Computed properties of InBiTeSe (R-3m)

This crystal was modelled from InBiTe2 (R-3m) by making a 2 + 2 superlattice of Te and Se (0001) planes ({111} on the underlying cubic axes).

The geometry is from r2SCAN (VASP, 450 eV cutoff) under symmetry constraints. Values from PBEsol (VASP) and the machine-learned potential PET-OMAD-S+D3(BJ) follow a separate relaxation.

Computing times, on virtual CPUs of a shared Intel Xeon server
Method | k-points | One run
r2SCAN (VASP) | 6×6×6 | 3.9 min on 2 CPUs
PBEsol (VASP) | 6×6×6 | 2.2 min on 1 CPU
HSE06 (VASP) | 4×4×4 | 19 min on 16 CPUs
PET-OMAD-S+D3(BJ) | n/a | under 1 s on 1 CPU
One run is the wall time to compute the 8-atom cell from scratch, at fixed geometry with those k-points, plus any analysis of its bands, orbitals and charges, which differs between methods. Semilocal runs correct the energies, forces and stresses of HSE06 (VASP) for a coarse k-mesh, and a single run's time leaves them out.

Formation energy (eV/atom): r2SCAN gives −0.352, PBEsol gives −0.303, PET-OMAD-S+D3(BJ) gives −0.293
Volume per atom (Å³): r2SCAN gives 31.08, PBEsol gives 29.56, PET-OMAD-S+D3(BJ) gives 27.82
Bulk modulus (GPa): r2SCAN gives 35, PBEsol gives 41, PET-OMAD-S+D3(BJ) gives 44
Shear modulus (GPa): r2SCAN gives 22, PBEsol gives 23, PET-OMAD-S+D3(BJ) gives 17
Debye temperature from elasticity (K): r2SCAN gives 183, PBEsol gives 187, PET-OMAD-S+D3(BJ) gives 162

It has no band gap in r2SCAN.

At 0 K, PBEsol finds no imaginary vibration at the zone centre.

data_InBiTeSe
_symmetry_space_group_name_H-M 'R-3m'
_symmetry_Int_Tables_number 166
_cell_length_a 4.418
_cell_length_b 4.418
_cell_length_c 44.133
_cell_angle_alpha 90
_cell_angle_beta 90
_cell_angle_gamma 120
loop_
_atom_site_label
_atom_site_fract_x
_atom_site_fract_y
_atom_site_fract_z
In1 0 0 0.2446
Se1 0 0 0.1303
Te1 0 0 0.3757
Bi1 0 0 0
Bi2 0 0 0.5

In has 3 Se at 3.14 and 3 Te at 3.27 Å.